Relaxed structures: NiMn

In NiMn, every Ni atom was replaced by Fe, Co or Pt. Each began in the structure of NiMn, and the atoms and the lattice relaxed within its symmetry.

NiMn (Pm-3m), spin-polarized, relaxed in r2SCAN-L (VASP):
{"group": "Pm-3m", "cell": {"a": 2.919}, "sites": [["Mn", "1a", 0, 0, 0], ["Ni", "1b", 0.5, 0.5, 0.5]]}

NiMn (Pm-3m), spin-polarized, relaxed in HSE12 (our DFT code):
{"group": "Pm-3m", "cell": {"a": 2.964}, "sites": [["Mn", "1a", 0, 0, 0], ["Ni", "1b", 0.5, 0.5, 0.5]]}

FeMn (Pm-3m), spin-polarized, relaxed in r2SCAN-L (VASP):
{"group": "Pm-3m", "cell": {"a": 2.816}, "sites": [["Fe", "1b", 0.5, 0.5, 0.5], ["Mn", "1a", 0, 0, 0]]}

FeMn (Pm-3m), spin-polarized, relaxed in HSE12 (our DFT code) (doubtful):
{"group": "Pm-3m", "cell": {"a": 3.127}, "sites": [["Fe", "1b", 0.5, 0.5, 0.5], ["Mn", "1a", 0, 0, 0]]}

FeMn (Pm-3m), spin-polarized, relaxed in HSE06 (our DFT code) (doubtful):
{"group": "Pm-3m", "cell": {"a": 3.101}, "sites": [["Fe", "1b", 0.5, 0.5, 0.5], ["Mn", "1a", 0, 0, 0]]}

CoMn (Pm-3m), spin-polarized, relaxed in r2SCAN-L (VASP):
{"group": "Pm-3m", "cell": {"a": 2.845}, "sites": [["Co", "1b", 0.5, 0.5, 0.5], ["Mn", "1a", 0, 0, 0]]}

CoMn (Pm-3m), spin-polarized, relaxed in HSE12 (our DFT code) (doubtful):
{"group": "Pm-3m", "cell": {"a": 3.074}, "sites": [["Co", "1b", 0.5, 0.5, 0.5], ["Mn", "1a", 0, 0, 0]]}

PtMn (Pm-3m), spin-polarized, not the ground state, unstable to distortion according to a learned potential, relaxed in r2SCAN (our DFT code):
{"group": "Pm-3m", "cell": {"a": 3.111}, "sites": [["Mn", "1a", 0, 0, 0], ["Pt", "1b", 0.5, 0.5, 0.5]]}

PtMn (Pm-3m), spin-polarized, not the ground state, unstable to distortion according to a learned potential, relaxed in r2SCAN-L (VASP):
{"group": "Pm-3m", "cell": {"a": 3.127}, "sites": [["Mn", "1a", 0, 0, 0], ["Pt", "1b", 0.5, 0.5, 0.5]]}

PtMn (Pm-3m), spin-polarized, not the ground state, unstable to distortion according to a learned potential, relaxed in HSE12 (our DFT code):
{"group": "Pm-3m", "cell": {"a": 3.131}, "sites": [["Mn", "1a", 0, 0, 0], ["Pt", "1b", 0.5, 0.5, 0.5]]}

PtMn (Pm-3m), spin-polarized, not the ground state, unstable to distortion according to a learned potential, relaxed in HSE06 (our DFT code):
{"group": "Pm-3m", "cell": {"a": 3.128}, "sites": [["Mn", "1a", 0, 0, 0], ["Pt", "1b", 0.5, 0.5, 0.5]]}

PtMn (Pm-3m), held on the lattice of NiMn, spin-polarized, relaxed in r2SCAN (our DFT code):
{"group": "Pm-3m", "cell": {"a": 2.919}, "sites": [["Mn", "1a", 0, 0, 0], ["Pt", "1b", 0.5, 0.5, 0.5]]}

PtMn (Pm-3m), held on the lattice of NiMn, spin-polarized, relaxed in PBEsol (VASP):
{"group": "Pm-3m", "cell": {"a": 2.87}, "sites": [["Mn", "1a", 0, 0, 0], ["Pt", "1b", 0.5, 0.5, 0.5]]}

PtMn (Pm-3m), held on the lattice of NiMn, spin-polarized, relaxed in r2SCAN-L (VASP):
{"group": "Pm-3m", "cell": {"a": 2.919}, "sites": [["Mn", "1a", 0, 0, 0], ["Pt", "1b", 0.5, 0.5, 0.5]]}

PtMn (Pm-3m), held on the lattice of NiMn, spin-polarized, relaxed in HSE12 (our DFT code):
{"group": "Pm-3m", "cell": {"a": 2.964}, "sites": [["Mn", "1a", 0, 0, 0], ["Pt", "1b", 0.5, 0.5, 0.5]]}

PtMn (Pm-3m), held on the lattice of NiMn, spin-polarized, relaxed in HSE06 (our DFT code):
{"group": "Pm-3m", "cell": {"a": 2.959}, "sites": [["Mn", "1a", 0, 0, 0], ["Pt", "1b", 0.5, 0.5, 0.5]]}
